Relaxed structures: NpO2F2

A uniaxial stress strained NpO2F2 along [11-20]. Positive strain is tensile. Indices refer to the conventional cell of the ordered crystal (R-3m). The atoms and the rest of the lattice relaxed, so that the only stress is the imposed one.

NpO2F2 (R-3m), spin-polarized, relaxed in rVV10 (our DFT code):
{"group": "R-3m", "cell": {"a": 4.235, "c": 14.876}, "sites": [["F", "6c", 0, 0, 0.3408], ["Np", "3a", 0, 0, 0], ["O", "6c", 0, 0, 0.1192]]}

NpO2F2 (R-3m), spin-polarized, relaxed in BEEF-vdW (VASP):
{"group": "R-3m", "cell": {"a": 4.262, "c": 16.03}, "sites": [["F", "6c", 0, 0, 0.3376], ["Np", "3a", 0, 0, 0], ["O", "6c", 0, 0, 0.1106]]}

NpO2F2 (R-3m), spin-polarized, relaxed in r2SCAN+D3(BJ) (our DFT code):
{"group": "R-3m", "cell": {"a": 4.188, "c": 15.266}, "sites": [["F", "6c", 0, 0, 0.3374], ["Np", "3a", 0, 0, 0], ["O", "6c", 0, 0, 0.114]]}

NpO2F2 (R-3m), spin-polarized, relaxed in HSE06+D3(BJ) (our DFT code):
{"group": "R-3m", "cell": {"a": 4.178, "c": 14.832}, "sites": [["F", "6c", 0, 0, 0.339], ["Np", "3a", 0, 0, 0], ["O", "6c", 0, 0, 0.1158]]}

NpO2F2 (R-3m), +1% uniaxial strain along [11-20], spin-polarized, relaxed in rVV10 (our DFT code):
{"group": "C2/m", "cell": {"a": 7.301, "b": 4.277, "c": 5.53, "beta": 116.45}, "sites": [["F", "4i", 0.1599, 0.5, 0.9793], ["Np", "2a", 0, 0, 0], ["O", "4i", 0.1204, 0, 0.3582]]}

NpO2F2 (R-3m), +2% uniaxial strain along [11-20], spin-polarized, relaxed in rVV10 (our DFT code):
{"group": "C2/m", "cell": {"a": 7.269, "b": 4.32, "c": 5.53, "beta": 116.69}, "sites": [["F", "4i", 0.1605, 0.5, 0.9806], ["Np", "2a", 0, 0, 0], ["O", "4i", 0.1216, 0, 0.3589]]}

NpO2F2 (R-3m), +3% uniaxial strain along [11-20], spin-polarized, relaxed in rVV10 (our DFT code):
{"group": "C2/m", "cell": {"a": 7.239, "b": 4.362, "c": 5.528, "beta": 116.91}, "sites": [["F", "4i", 0.1608, 0.5, 0.9811], ["Np", "2a", 0, 0, 0], ["O", "4i", 0.1229, 0, 0.3597]]}

NpO2F2 (R-3m), +3% uniaxial strain along [11-20], spin-polarized, relaxed in HSE06+D3(BJ) (our DFT code):
{"group": "C2/m", "cell": {"a": 7.147, "b": 4.304, "c": 5.506, "beta": 116.61}, "sites": [["F", "4i", 0.1622, 0.5, 0.9847], ["Np", "2a", 0, 0, 0], ["O", "4i", 0.1192, 0, 0.3488]]}

NpO2F2 (R-3m), +3% uniaxial strain along [11-20], other dimensions held, spin-polarized, relaxed in rVV10 (our DFT code):
{"group": "C2/m", "cell": {"a": 7.335, "b": 4.362, "c": 5.528, "beta": 116.25}, "sites": [["F", "4i", 0.1629, 0.5, 0.9868], ["Np", "2a", 0, 0, 0], ["O", "4i", 0.1203, 0, 0.3575]]}

NpO2F2 (R-3m), +3% uniaxial strain along [11-20], other dimensions held, spin-polarized, relaxed in BEEF-vdW (VASP):
{"group": "C2/m", "cell": {"a": 7.381, "b": 4.389, "c": 5.883, "beta": 114.72}, "sites": [["F", "4i", 0.1656, 0.5, 0.9933], ["Np", "2a", 0, 0, 0], ["O", "4i", 0.1113, 0, 0.3317]]}
